Computed properties of Pd4Sn5Si3 (P-43m)

Pd4Sn5Si3 was modelled from PdSn2 (Fm-3m) by replacing 37.5% of the Sn by Si in an ordered pattern.

How was it computed?
We optimised the atoms and lattice with plane-wave r2SCAN in our DFT code, keeping the symmetry. For comparison we relaxed it with the hybrid HSE06 (our DFT code) and PBEsol (our DFT code).

Computing times, on virtual CPUs of a shared AMD EPYC server
Method | k-points | One run
r2SCAN (our DFT code) | 5×5×5 | 49 s on 1 CPU
r2SCAN (VASP) | 5×5×5 | not given
PBEsol (our DFT code) | 5×5×5 | 35 s on 1 CPU
r2SCAN (our DFT code, second run) | 5×5×5 | 31 s on 1 CPU
HISS (our DFT code) | 5×5×5 | 84 s on 6 CPUs
HSE06 (our DFT code) | 5×5×5 | 1.9 min on 6 CPUs
One run is the wall time to compute the 12-atom cell from scratch, at fixed geometry with those k-points, plus any analysis of its bands, orbitals and charges, which differs between methods.

A machine-learned potential finds that this structure, once disturbed, distorts and gains at least 26 meV per atom. HSE06 tends to make a metal's bands too wide and its moments too large, so a GGA is often nearer to measurement. The density of states is a broadened average over interpolated bands, and can be 20% or more from the value at the Fermi level itself.

What does the calculation predict?
Property | Method and value
Formation energy (eV/atom) | r2SCAN gives −0.170, HSE06 gives −0.263, PBEsol gives −0.278
Volume per atom (Å³) | r2SCAN gives 20.42, HSE06 gives 20.32, PBEsol gives 20.10
Bulk modulus (GPa) | HSE06 gives 101, PBEsol gives 104
Density of states within 0.4 eV of E_F (states/eV per atom) | r2SCAN gives 0.39, HSE06 gives 0.35, PBEsol gives 0.41

It has no band gap in r2SCAN. It has none in HISS or HSE06 either.

What is known of its stability?
At 0 K, r2SCAN finds no imaginary vibration at the zone centre, though the machine-learned potential PET-OMat-S finds it unstable against strain.

Where are the atoms?
The crystal is cubic (P-43m). Its primitive cell in extended XYZ format, in Å:
12
Lattice="0 -4.4246 4.4246 -6.2573 0 0 0 -4.4246 -4.4246" pbc="T T T"
Pd -6.211 -4.425 4.359
Pd -3.175 -6.572 2.212
Pd -6.211 -4.425 0.065
Pd -3.175 -2.277 2.212
Si -4.693 -6.637 0
Si -1.564 -4.425 2.212
Si -4.693 -2.212 0
Sn -1.564 -4.425 -2.212
Sn -1.564 -2.212 0
Sn -4.693 -4.425 -2.212
Sn -1.564 -6.637 0
Sn -4.693 -4.425 2.212